Computed properties of TiSTe (Aem2)

This crystal was modelled from HfSTe (Aem2) by replacing Hf by Ti.

How was it computed?
Structure relaxed by r2SCAN+rVV10 in the program VASP. Also run on that structure: BEEF-vdW (VASP). Relaxed separately: rev-vdW-DF2 (VASP).

Computing times, on virtual CPUs of a shared Intel Xeon server
Method | k-points | One run
r2SCAN+rVV10 (VASP) | 3×12×12 | 3.5 min on 2 CPUs
rev-vdW-DF2 (VASP) | 3×12×12 | 2.7 min on 1 CPU
BEEF-vdW (VASP) | 3×12×12 | 3 min on 1 CPU
r2SCAN (VASP) | 3×12×12 | 8.1 min on 1 CPU
HSE06 (VASP) | 2×7×7 | 6.1 min on 16 CPUs
One run is the wall time to compute the 6-atom cell from scratch, at fixed geometry with those k-points, plus any analysis of its bands, orbitals and charges, which differs between methods.

The formation energy's elemental references include the S8 molecule. BEEF-vdW is a GGA with nonlocal correlation for dispersion forces, fitted with surface chemistry in mind. The density of states is a broadened average over interpolated bands, and can be 20% or more from the value at the Fermi level itself.

Where are the atoms?
{"space_group": "Aem2 (No. 39)", "abc_angstrom": [12.969, 3.602, 6.215], "angles": [90, 90, 90], "sites": [["S", "4c", 0.1198, 0.25, 0.833], ["Te", "4c", 0.3574, 0.25, 0.1657], ["Ti", "4c", 0.2131, 0.25, 0.4999]]}

What does the calculation predict?
Property | r2SCAN+rVV10 | rev-vdW-DF2 | BEEF-vdW
Formation energy (eV/atom) | −1.213 | −1.101 | n/a
Volume per atom (Å³) | 24.19 | 23.70 | n/a
Density of states at E_F (states/eV per atom) | 0.42 | 0.52 | 0.49

It has no band gap in r2SCAN+rVV10, and the states at the Fermi level are mainly Ti d.